Relaxed structures: MgCd5S4Te2

One point defect at a time was put into MgCd5S4Te2: S vacancy (site 2 of 4); S vacancy (site 4 of 4); Te vacancy (next to 1 Cd and 3 Mg). The perfect cell has 36 atoms. Its lattice was held, and the atoms relaxed.

MgCd5S4Te2 (P3m1), relaxed in HSE06:
{"group": "P3m1", "cell": {"a": 4.309, "c": 21.036}, "sites": [["Cd", "1a", 0, 0, 0.4986], ["Cd", "1a", 0, 0, 0.8121], ["Cd", "1b", "1/3", "2/3", 0.0041], ["Cd", "1b", "1/3", "2/3", 0.3421], ["Cd", "1b", "1/3", "2/3", 0.6552], ["Mg", "1a", 0, 0, 0.1904], ["S", "1a", 0, 0, 0.3067], ["S", "1a", 0, 0, 0.6199], ["S", "1b", "1/3", "2/3", 0.4634], ["S", "1b", "1/3", "2/3", 0.7765], ["Te", "1a", 0, 0, 0.9471], ["Te", "1b", "1/3", "2/3", 0.1377]]}

A neutral S vacancy (site 2 of 4) in MgCd5S4Te2 (P3m1), 36-atom cell, relaxed in HSE06:
{"group": "P31m", "cell": {"a": 7.464, "c": 21.036}, "sites": [["Cd", "1a", 0, 0, 0.5324], ["Cd", "1a", 0, 0, 0.813], ["Cd", "2b", "1/3", "2/3", 0.496], ["Cd", "2b", "1/3", "2/3", 0.8052], ["Cd", "3c", 0, 0.3212, 0.6477], ["Cd", "3c", 0, 0.3272, 0.3475], ["Cd", "3c", 0, 0.3384, 0.0027], ["Mg", "1a", 0, 0, 0.189], ["Mg", "2b", "1/3", "2/3", 0.1936], ["S", "1a", 0, 0, 0.3058], ["S", "2b", "1/3", "2/3", 0.3107], ["S", "2b", "1/3", "2/3", 0.6187], ["S", "3c", 0, 0.3224, 0.4693], ["S", "3c", 0, 0.3268, 0.7697], ["Te", "1a", 0, 0, 0.9474], ["Te", "2b", "1/3", "2/3", 0.9418], ["Te", "3c", 0, 0.3366, 0.1372]]}

A neutral S vacancy (site 2 of 4) in MgCd5S4Te2 (P3m1), 36-atom cell, relaxed in PBEsol:
{"group": "P31m", "cell": {"a": 7.379, "c": 20.892}, "sites": [["Cd", "1a", 0, 0, 0.5357], ["Cd", "1a", 0, 0, 0.8132], ["Cd", "2b", "1/3", "2/3", 0.4974], ["Cd", "2b", "1/3", "2/3", 0.8024], ["Cd", "3c", 0, 0.3129, 0.6458], ["Cd", "3c", 0, 0.3261, 0.3495], ["Cd", "3c", 0, 0.3407, 0.0017], ["Mg", "1a", 0, 0, 0.1887], ["Mg", "2b", "1/3", "2/3", 0.1948], ["S", "1a", 0, 0, 0.3068], ["S", "2b", "1/3", "2/3", 0.3132], ["S", "2b", "1/3", "2/3", 0.6195], ["S", "3c", 0, 0.3192, 0.4714], ["S", "3c", 0, 0.325, 0.7681], ["Te", "1a", 0, 0, 0.9473], ["Te", "2b", "1/3", "2/3", 0.9392], ["Te", "3c", 0, 0.338, 0.1358]]}

A neutral S vacancy (site 2 of 4) in MgCd5S4Te2 (P3m1), 36-atom cell, relaxed in r2SCAN:
{"group": "P31m", "cell": {"a": 7.461, "c": 20.988}, "sites": [["Cd", "1a", 0, 0, 0.5358], ["Cd", "1a", 0, 0, 0.8134], ["Cd", "2b", "1/3", "2/3", 0.4963], ["Cd", "2b", "1/3", "2/3", 0.8028], ["Cd", "3c", 0, 0.3156, 0.6459], ["Cd", "3c", 0, 0.3263, 0.3486], ["Cd", "3c", 0, 0.3404, 0.0024], ["Mg", "1a", 0, 0, 0.1888], ["Mg", "2b", "1/3", "2/3", 0.1942], ["S", "1a", 0, 0, 0.3061], ["S", "2b", "1/3", "2/3", 0.312], ["S", "2b", "1/3", "2/3", 0.6192], ["S", "3c", 0, 0.3199, 0.4707], ["S", "3c", 0, 0.3252, 0.7684], ["Te", "1a", 0, 0, 0.9479], ["Te", "2b", "1/3", "2/3", 0.9402], ["Te", "3c", 0, 0.3373, 0.1373]]}

A neutral S vacancy (site 4 of 4) in MgCd5S4Te2 (P3m1), 36-atom cell, relaxed in HSE06:
35
Lattice="0 -7.4638 0 6.4638 3.7319 0 0 0 21.0358" pbc="T T T"
Cd 0.034 -2.457 0.112
Te 2.108 -6.216 2.799
Te 4.28 -2.514 2.799
Te 6.444 1.243 2.91
Mg 2.157 -3.752 4.001
Mg 6.438 -3.704 4.001
Mg 4.25 -0.024 3.953
S 4.31 0.011 6.419
S 0.014 -7.429 6.458
S 2.183 -3.721 6.458
Cd 0.008 -2.473 7.194
Cd 4.326 -2.455 7.27
Cd 2.182 1.258 7.27
S 0.053 -2.447 9.75
S 4.365 -2.429 9.832
S 2.224 1.279 9.832
Cd 2.184 -3.674 10.576
Cd 0.056 0.013 10.576
Cd 4.409 0.069 10.644
S 2.21 -3.648 13.134
S 0.091 0.022 13.134
S 4.507 0.125 13.216
Cd 4.4 -2.399 13.78
Cd 2.267 1.295 13.78
Cd 0.216 -2.352 14.364
S 2.029 -6.184 16.336
S 4.268 -2.599 16.336
Cd 1.838 -3.502 16.805
Cd 0.031 -0.373 16.805
Cd 3.754 -0.31 17.267
Te 2.017 -3.76 19.721
Te 6.361 3.643 19.721
Te 4.275 -0.009 19.971
Cd 1.998 -6.247 20.991
Cd 4.198 -2.594 20.991

A neutral S vacancy (site 4 of 4) in MgCd5S4Te2 (P3m1), 36-atom cell, relaxed in PBEsol:
35
Lattice="0 -7.3794 0 6.3907 3.6897 0 0 0 20.8921" pbc="T T T"
Cd 0.07 -2.409 0.119
Te 2.082 -6.142 2.726
Te 4.234 -2.489 2.726
Te 6.376 1.232 2.882
Mg 4.19 -0.03 3.92
Mg 2.148 -3.715 3.982
Mg 6.368 -3.646 3.982
S 0.019 -7.337 6.443
S 2.167 -3.678 6.443
S 4.263 0.012 6.392
Cd 0.01 -2.443 7.156
Cd 4.281 -2.422 7.25
Cd 2.164 1.245 7.25
S 0.052 -2.419 9.694
S 4.316 -2.398 9.793
S 2.202 1.263 9.793
Cd 2.157 -3.631 10.52
Cd 0.055 0.01 10.52
Cd 4.364 0.07 10.596
S 2.179 -3.601 13.059
S 0.092 0.014 13.059
S 4.474 0.134 13.148
Cd 4.354 -2.368 13.7
Cd 2.247 1.281 13.7
Cd 0.214 -2.326 14.289
S 1.979 -6.107 16.228
S 4.212 -2.596 16.228
Cd 1.77 -3.432 16.649
Cd 0.034 -0.425 16.649
Cd 3.684 -0.322 17.149
Te 1.984 -3.72 19.535
Te 6.282 3.594 19.535
Te 4.254 0.007 19.821
Cd 1.971 -6.184 20.805
Cd 4.142 -2.564 20.805

A neutral S vacancy (site 4 of 4) in MgCd5S4Te2 (P3m1), 36-atom cell, relaxed in r2SCAN:
35
Lattice="0 -7.4611 0 6.4615 3.7306 0 0 0 20.9876" pbc="T T T"
Cd 0.056 -2.444 0.116
Te 2.11 -6.212 2.784
Te 4.281 -2.512 2.784
Te 6.446 1.245 2.912
Mg 4.247 -0.024 3.94
Mg 2.164 -3.752 3.993
Mg 6.438 -3.695 3.993
S 4.306 0.01 6.408
S 0.015 -7.422 6.452
S 2.186 -3.721 6.452
Cd 0.007 -2.472 7.174
Cd 4.324 -2.453 7.265
Cd 2.182 1.257 7.265
S 0.051 -2.447 9.729
S 4.363 -2.426 9.827
S 2.225 1.277 9.827
Cd 2.178 -3.671 10.555
Cd 0.054 0.008 10.555
Cd 4.412 0.071 10.633
S 2.198 -3.642 13.112
S 0.089 0.01 13.112
S 4.517 0.132 13.204
Cd 4.398 -2.399 13.741
Cd 2.266 1.294 13.741
Cd 0.213 -2.353 14.373
S 2.014 -6.18 16.297
S 4.261 -2.61 16.297
Cd 1.81 -3.491 16.736
Cd 0.026 -0.401 16.736
Cd 3.74 -0.317 17.219
Te 2.02 -3.756 19.652
Te 6.363 3.643 19.652
Te 4.289 0 19.919
Cd 2 -6.242 20.927
Cd 4.201 -2.592 20.927

A neutral Te vacancy (next to 1 Cd and 3 Mg) in MgCd5S4Te2 (P3m1), 36-atom cell, relaxed in HSE06:
{"group": "P31m", "cell": {"a": 7.464, "c": 21.036}, "sites": [["Cd", "1a", 0, 0, 0.0536], ["Cd", "1a", 0, 0, 0.3416], ["Cd", "1a", 0, 0, 0.6557], ["Cd", "2b", "1/3", "2/3", 0.3326], ["Cd", "2b", "1/3", "2/3", 0.6606], ["Cd", "2b", "1/3", "2/3", 0.9955], ["Cd", "3c", 0, 0.6622, 0.4972], ["Cd", "3c", 0, 0.6727, 0.8211], ["Mg", "3c", 0, 0.6965, 0.1786], ["S", "1a", 0, 0, 0.4622], ["S", "1a", 0, 0, 0.7777], ["S", "2b", "1/3", "2/3", 0.4559], ["S", "2b", "1/3", "2/3", 0.7833], ["S", "3c", 0, 0.6639, 0.6196], ["S", "3c", 0, 0.6753, 0.2961], ["Te", "2b", "1/3", "2/3", 0.1339], ["Te", "3c", 0, 0.7028, 0.9577]]}

A neutral Te vacancy (next to 1 Cd and 3 Mg) in MgCd5S4Te2 (P3m1), 36-atom cell, relaxed in PBEsol:
{"group": "P31m", "cell": {"a": 7.379, "c": 20.892}, "sites": [["Cd", "1a", 0, 0, 0.0579], ["Cd", "1a", 0, 0, 0.3427], ["Cd", "1a", 0, 0, 0.655], ["Cd", "2b", "1/3", "2/3", 0.3327], ["Cd", "2b", "1/3", "2/3", 0.6607], ["Cd", "2b", "1/3", "2/3", 0.9945], ["Cd", "3c", 0, 0.6616, 0.4974], ["Cd", "3c", 0, 0.6731, 0.8206], ["Mg", "3c", 0, 0.7013, 0.1781], ["S", "1a", 0, 0, 0.4632], ["S", "1a", 0, 0, 0.7773], ["S", "2b", "1/3", "2/3", 0.4559], ["S", "2b", "1/3", "2/3", 0.7838], ["S", "3c", 0, 0.6635, 0.62], ["S", "3c", 0, 0.6759, 0.2963], ["Te", "2b", "1/3", "2/3", 0.132], ["Te", "3c", 0, 0.7088, 0.9577]]}

A neutral Te vacancy (next to 1 Cd and 3 Mg) in MgCd5S4Te2 (P3m1), 36-atom cell, relaxed in r2SCAN:
{"group": "P31m", "cell": {"a": 7.461, "c": 20.988}, "sites": [["Cd", "1a", 0, 0, 0.0561], ["Cd", "1a", 0, 0, 0.3423], ["Cd", "1a", 0, 0, 0.6552], ["Cd", "2b", "1/3", "2/3", 0.3321], ["Cd", "2b", "1/3", "2/3", 0.6607], ["Cd", "2b", "1/3", "2/3", 0.9947], ["Cd", "3c", 0, 0.6615, 0.4972], ["Cd", "3c", 0, 0.673, 0.8212], ["Mg", "3c", 0, 0.6969, 0.1782], ["S", "1a", 0, 0, 0.4629], ["S", "1a", 0, 0, 0.7774], ["S", "2b", "1/3", "2/3", 0.4557], ["S", "2b", "1/3", "2/3", 0.7836], ["S", "3c", 0, 0.6635, 0.6198], ["S", "3c", 0, 0.6761, 0.296], ["Te", "2b", "1/3", "2/3", 0.1337], ["Te", "3c", 0, 0.7041, 0.9579]]}
